Crystal record: Ag2ZnPbTe4 (I-4)

Ag2ZnPbTe4 was built from Ag2ZnSnS4 (I-4) by replacing Sn by Pb, then replacing S by Te.

How was it computed?
The DFT code relaxed the cell in r2SCAN, with the DFT code's soft PAW datasets, plane waves to 500 eV, Gaussian smearing of 0.1 eV. A copy was also relaxed with PBEsol, the machine-learned potential SevenNet-0 and the hybrid HSE06.

Computing times, on virtual CPUs of a shared AMD EPYC server
Method | k-points | One run
r2SCAN | 9×9×9 | 2.3 min on 2 CPUs
PBEsol | 9×9×9 | 2.9 min on 1 CPU
r2SCAN (second run) | 9×9×9 | 1.9 min on 2 CPUs
HSE06 | 9×9×9 | 2 min on 16 CPUs
SevenNet-0 | n/a | under 1 s on 1 CPU
One run is the wall time to compute the 8-atom cell from scratch, at fixed geometry with those k-points, plus any analysis of its bands, orbitals and charges, which differs between methods.

HSE06 tends to make a metal's bands too wide and its moments too large, so a GGA is often nearer to measurement. The density of states is a broadened average over interpolated bands, and can be 20% or more from the value at the Fermi level itself.

Where are the atoms?
The crystal is tetragonal (I-4). Its primitive cell in extended XYZ format, in Å:
8
Lattice="-3.226 -3.226 6.3438 3.226 3.226 6.3438 -3.226 3.226 -6.3438" pbc="T T T"
Te -1.613 4.728 1.472
Te -1.724 1.613 -1.472
Te -1.613 -1.502 7.816
Te -1.502 1.613 4.871
Zn 0 0 6.344
Ag 0 0 0
Ag 0 3.226 3.172
Pb -3.226 0 3.172

What does the calculation predict?
Formation energy (eV/atom): r2SCAN gives −0.228, PBEsol gives −0.106, SevenNet-0 gives −0.217, HSE06 gives −0.270
Volume per atom (Å³): r2SCAN gives 33.01, PBEsol gives 31.93, SevenNet-0 gives 34.72, HSE06 gives 33.18
Bulk modulus (GPa): SevenNet-0 gives 34
Density of states at E_F (states/eV per atom): r2SCAN gives 0.14, PBEsol gives 0.23
Highest phonon at Γ (cm⁻¹): r2SCAN gives 169, PBEsol gives 174, SevenNet-0 gives 153

It has no band gap in r2SCAN, and the states at the Fermi level are mainly Te p.

What is known of its stability?
At 0 K, r2SCAN finds no imaginary vibration at the zone centre.